Relaxed structures: Rb2Ti6O13

One point defect at a time was put into Rb2Ti6O13: O vacancy (site 3 of 7); Ti vacancy (site 2 of 3). The perfect cell has 42 atoms. Its lattice was held, and the atoms relaxed.

Rb2Ti6O13 (C2/m), relaxed in r2SCAN:
{"group": "C2/m", "cell": {"a": 15.96, "b": 3.811, "c": 9.116, "beta": 100.37}, "sites": [["O", "2a", 0, 0, 0], ["O", "4i", 0.0822, 0, 0.2901], ["O", "4i", 0.1393, 0, 0.6158], ["O", "4i", 0.1411, 0.5, 0.1103], ["O", "4i", 0.1697, 0, 0.9175], ["O", "4i", 0.2036, 0.5, 0.4282], ["O", "4i", 0.2382, 0, 0.2384], ["Rb", "4i", 0.0451, 0.5, 0.75], ["Ti", "4i", 0.1143, 0, 0.0954], ["Ti", "4i", 0.1741, 0, 0.4376], ["Ti", "4i", 0.2341, 0, 0.7799]]}

Rb2Ti6O13 (C2/m), relaxed in r2SCAN+D3(BJ):
{"group": "C2/m", "cell": {"a": 15.895, "b": 3.806, "c": 9.099, "beta": 100.35}, "sites": [["O", "2a", 0, 0, 0], ["O", "4i", 0.0816, 0, 0.2902], ["O", "4i", 0.1387, 0, 0.6159], ["O", "4i", 0.141, 0.5, 0.1105], ["O", "4i", 0.1698, 0, 0.9178], ["O", "4i", 0.2035, 0.5, 0.4281], ["O", "4i", 0.2384, 0, 0.2388], ["Rb", "4i", 0.0452, 0.5, 0.7503], ["Ti", "4i", 0.1144, 0, 0.0954], ["Ti", "4i", 0.1738, 0, 0.4376], ["Ti", "4i", 0.2341, 0, 0.7796]]}

A neutral O vacancy (site 3 of 7) in Rb2Ti6O13 (C2/m), 42-atom cell, spin-polarized, relaxed in r2SCAN:
41
Lattice="0 -7.6213 0 7.9799 -1.9053 0.0032 -1.6439 -3.8106 8.967" pbc="T T T"
O 0.001 -7.593 0
O 5.144 -5.719 0.736
Ti 1.699 -7.62 0.83
Ti 1.7 -3.812 0.814
O 5.132 -1.903 0.753
O 2.107 -5.705 1.001
O 2.095 -1.917 0.991
Ti 3.898 -5.694 1.967
Ti 3.892 -1.929 1.974
O 3.435 -3.812 2.136
O 3.416 -7.621 2.191
Rb 6.849 -3.816 2.235
Rb 6.852 -7.613 2.254
O 0.843 -3.805 2.568
O 0.744 -7.624 2.713
O 5.106 -9.507 3.478
O 5.092 -5.734 3.46
Ti 2.152 -7.616 3.75
O 2.506 -9.522 3.874
O 2.492 -5.721 3.871
Ti 2.025 -3.812 3.92
Ti 4.25 -9.53 5.067
Ti 4.258 -5.711 5.078
O 3.767 -3.809 5.129
O 3.707 -7.623 5.208
O 1.167 -3.809 5.499
O 5.512 -5.719 6.34
O 5.506 -9.525 6.365
Rb -0.501 -9.543 6.703
Rb -0.512 -5.699 6.719
O 2.905 -9.525 6.823
O 2.891 -5.72 6.806
Ti 2.442 -11.433 6.976
Ti 2.609 -7.614 7.091
O 4.272 -11.425 7.977
O 4.312 -7.629 8.014
Ti 4.703 -9.57 8.123
O 1.129 -7.623 8.095
O 1.194 -11.431 8.203
Ti 4.71 -5.683 8.151
O -1.63 -7.652 8.959

A neutral O vacancy (site 3 of 7) in Rb2Ti6O13 (C2/m), 42-atom cell, spin-polarized, relaxed in PBEsol:
41
Lattice="0 -7.6081 0 7.9418 -1.902 0.0048 -1.6342 -3.804 8.9393" pbc="T T T"
O 5.118 -5.708 0.744
Ti 1.687 -7.606 0.804
Ti 1.713 -3.809 0.787
O 5.114 -1.901 0.75
O 2.077 -5.708 1.003
O 2.074 -1.901 0.99
Ti 3.871 -5.68 1.974
Ti 3.866 -1.929 1.98
O 3.411 -3.805 2.129
O 3.398 -7.608 2.157
Rb 6.825 -7.598 2.224
Rb 6.818 -3.815 2.211
O 0.823 -3.797 2.571
O 0.759 -7.617 2.657
O 5.084 -9.472 3.47
O 5.074 -5.744 3.466
Ti 2.17 -7.605 3.696
O 2.488 -9.506 3.86
O 2.476 -5.711 3.866
Ti 2.012 -3.803 3.889
Ti 4.229 -9.516 5.06
Ti 4.229 -5.7 5.067
O 3.767 -3.804 5.13
O 3.638 -7.608 5.216
O 1.178 -3.8 5.5
O 5.489 -9.484 6.34
O 5.483 -5.732 6.34
Rb -0.508 -9.521 6.678
Rb -0.494 -5.694 6.697
O 2.892 -9.511 6.804
O 2.887 -5.705 6.806
Ti 2.444 -11.409 6.947
Ti 2.635 -7.607 7.089
O 4.256 -11.411 7.977
O 4.289 -7.611 8.045
Ti 4.68 -9.549 8.109
O 1.116 -7.614 8.051
Ti 4.665 -5.665 8.118
O 1.179 -11.408 8.188
O -1.615 -11.374 8.934
O -1.611 -7.647 8.927

A neutral O vacancy (site 3 of 7) in Rb2Ti6O13 (C2/m), 42-atom cell, spin-polarized, relaxed in r2SCAN+D3(BJ):
41
Lattice="0 -7.6114 0 7.9476 -1.9029 0.0027 -1.6379 -3.8057 8.95" pbc="T T T"
O 0 -7.582 0.003
O 5.121 -5.713 0.732
O 5.109 -1.899 0.747
Ti 1.693 -7.61 0.833
Ti 1.694 -3.807 0.812
O 2.095 -5.699 1.001
O 2.083 -1.913 0.991
Ti 3.881 -5.687 1.967
Ti 3.876 -1.925 1.973
O 3.422 -3.807 2.136
O 3.403 -7.611 2.191
Rb 6.823 -7.603 2.243
Rb 6.819 -3.812 2.226
O 0.83 -3.8 2.566
O 0.733 -7.616 2.71
O 5.096 -9.495 3.469
O 5.083 -5.726 3.454
Ti 2.137 -7.607 3.749
O 2.494 -9.509 3.867
O 2.481 -5.713 3.864
Ti 2.012 -3.807 3.912
Ti 4.24 -9.519 5.056
Ti 4.247 -5.703 5.066
O 3.755 -3.804 5.12
O 3.696 -7.613 5.197
O 1.153 -3.803 5.49
O 5.498 -5.712 6.33
O 5.493 -9.512 6.35
Rb -0.497 -9.527 6.686
Rb -0.506 -5.695 6.702
O 2.889 -9.512 6.806
O 2.875 -5.713 6.791
Ti 2.431 -11.419 6.961
Ti 2.597 -7.604 7.072
O 4.254 -11.412 7.958
O 4.294 -7.618 7.998
Ti 4.681 -9.557 8.107
O 1.122 -7.613 8.08
Ti 4.689 -5.675 8.133
O 1.187 -11.416 8.191
O -1.625 -7.643 8.943

A neutral Ti vacancy (site 2 of 3) in Rb2Ti6O13 (C2/m), 42-atom cell, spin-polarized, relaxed in r2SCAN:
41
Lattice="0 -7.6213 0 7.9799 -1.9053 0.0032 -1.6439 -3.8106 8.967" pbc="T T T"
O -0.006 -7.584 0.085
Ti 1.786 -7.576 0.661
O 5.148 -5.726 0.814
Ti 1.625 -3.851 0.82
O 5.155 -1.873 0.794
O 2.002 -5.721 1.022
O 2.044 -1.891 0.952
O 3.46 -7.617 1.902
O 3.436 -3.808 2.048
Ti 3.899 -1.905 2.034
Ti 3.868 -5.702 2.08
Rb 6.966 -7.694 2.319
Rb 6.857 -3.784 2.272
O 1.401 -8.133 2.623
O 0.815 -3.766 2.551
O 5.127 -9.459 3.496
O 5.148 -5.782 3.5
O 2.625 -9.622 3.754
O 2.625 -5.619 3.776
Ti 2.036 -3.868 3.894
Ti 4.169 -5.778 5.036
Ti 4.217 -9.42 5.093
O 3.734 -3.753 5.18
O 3.742 -7.595 5.307
O 1.178 -3.824 5.495
O 1.161 -7.585 5.656
O 5.455 -9.507 6.39
O 5.43 -5.671 6.402
Rb -0.571 -9.515 6.579
Rb -0.586 -5.683 6.661
Ti 2.489 -11.414 6.89
O 2.899 -9.509 6.883
O 2.893 -5.678 6.881
Ti 2.468 -7.585 6.992
O 4.22 -11.41 8
O 1.112 -11.413 8.1
O 4.265 -7.598 8.058
Ti 4.676 -5.694 8.135
Ti 4.613 -9.519 8.169
O 1.107 -7.583 8.179
O 6.309 -9.554 8.966

A neutral Ti vacancy (site 2 of 3) in Rb2Ti6O13 (C2/m), 42-atom cell, spin-polarized, relaxed in PBEsol:
41
Lattice="0 -7.6081 0 7.9418 -1.902 0.0048 -1.6342 -3.804 8.9393" pbc="T T T"
O -0.002 -7.552 0.082
Ti 1.766 -7.561 0.726
O 5.116 -5.709 0.778
Ti 1.618 -3.836 0.842
O 5.123 -1.869 0.766
O 2.041 -1.904 0.941
O 1.995 -5.718 1.049
O 3.517 -7.599 1.864
Ti 3.857 -9.492 2.05
O 3.451 -3.797 2.011
Ti 3.834 -5.723 2.088
Rb 6.936 -7.685 2.306
Rb 6.768 -3.82 2.25
O 1.178 -8.165 2.524
O 0.818 -3.758 2.557
O 5.123 -9.441 3.474
O 5.135 -5.788 3.482
O 2.622 -9.581 3.72
O 2.629 -5.585 3.757
Ti 2.054 -3.808 3.898
Ti 4.182 -9.42 5.046
Ti 4.157 -5.75 5.019
O 3.75 -3.757 5.171
O 3.741 -7.58 5.286
O 1.18 -3.797 5.485
O 1.115 -7.562 5.716
O 5.433 -9.493 6.366
O 5.421 -5.654 6.385
Rb -0.562 -9.502 6.597
Rb -0.58 -5.66 6.67
Ti 2.464 -11.396 6.897
O 2.891 -9.494 6.851
Ti 2.447 -7.574 6.91
O 2.892 -5.67 6.853
O 4.206 -11.391 7.996
O 1.12 -11.414 8.1
Ti 4.607 -9.49 8.117
O 4.293 -7.585 8.053
Ti 4.655 -5.693 8.117
O 1.122 -7.579 8.179
O 6.295 -9.549 8.935

A neutral Ti vacancy (site 2 of 3) in Rb2Ti6O13 (C2/m), 42-atom cell, spin-polarized, relaxed in r2SCAN+D3(BJ):
41
Lattice="0 -7.6114 0 7.9476 -1.9029 0.0027 -1.6379 -3.8057 8.95" pbc="T T T"
O -0.01 -7.573 0.092
Ti 1.778 -7.566 0.664
O 5.128 -5.717 0.811
Ti 1.622 -3.845 0.817
O 5.132 -1.872 0.789
O 1.994 -5.714 1.022
O 2.032 -1.887 0.954
O 3.45 -7.607 1.904
O 3.423 -3.802 2.046
Ti 3.881 -1.902 2.035
Ti 3.853 -5.696 2.08
Rb 6.945 -7.69 2.323
Rb 6.831 -3.776 2.271
O 0.804 -3.762 2.546
O 1.399 -8.117 2.633
O 5.115 -9.449 3.488
O 5.137 -5.773 3.493
O 2.609 -9.607 3.749
O 2.611 -5.616 3.768
Ti 2.023 -3.865 3.885
Ti 4.158 -5.768 5.027
Ti 4.203 -9.409 5.083
O 3.72 -3.75 5.167
O 3.729 -7.585 5.292
O 1.163 -3.821 5.483
O 1.151 -7.573 5.627
O 5.439 -9.496 6.376
O 5.416 -5.664 6.39
Rb -0.566 -9.501 6.566
Rb -0.584 -5.677 6.647
Ti 2.476 -11.4 6.875
O 2.882 -9.497 6.864
O 2.879 -5.671 6.863
Ti 2.454 -7.576 6.969
O 4.2 -11.396 7.983
O 4.246 -7.589 8.039
O 1.104 -11.4 8.086
Ti 4.654 -5.686 8.121
Ti 4.592 -9.506 8.155
O 1.099 -7.572 8.16
O 6.283 -9.544 8.947
